Relaxed structures: TaCo2

A uniaxial stress strained TaCo2 along [001]. Positive strain is tensile. The atoms and the rest of the lattice relaxed, so that the only stress is the imposed one.

TaCo2 (Fd-3m), +1.2% uniaxial strain along [001], spin-polarized, relaxed in PBE (GPAW):
{"group": "I4_1/amd", "origin": 2, "cell": {"a": 4.743, "c": 6.814}, "sites": [["Co", "8c", 0, 0, 0], ["Ta", "4b", 0, 0.25, 0.375]]}

TaCo2 (Fd-3m), +2.4% uniaxial strain along [001], spin-polarized, relaxed in PBE (GPAW):
{"group": "I4_1/amd", "origin": 2, "cell": {"a": 4.727, "c": 6.894}, "sites": [["Co", "8c", 0, 0, 0], ["Ta", "4b", 0, 0.25, 0.375]]}

TaCo2 (Fd-3m), +3.6% uniaxial strain along [001], spin-polarized, relaxed in PBE (GPAW):
{"group": "I4_1/amd", "origin": 2, "cell": {"a": 4.71, "c": 6.975}, "sites": [["Co", "8c", 0, 0, 0], ["Ta", "4b", 0, 0.25, 0.375]]}

TaCo2 (Fd-3m), +3.6% uniaxial strain along [001], other dimensions held, spin-polarized, relaxed in PBE (GPAW):
{"group": "I4_1/amd", "origin": 2, "cell": {"a": 4.761, "c": 6.975}, "sites": [["Co", "8c", 0, 0, 0], ["Ta", "4b", 0, 0.25, 0.375]]}
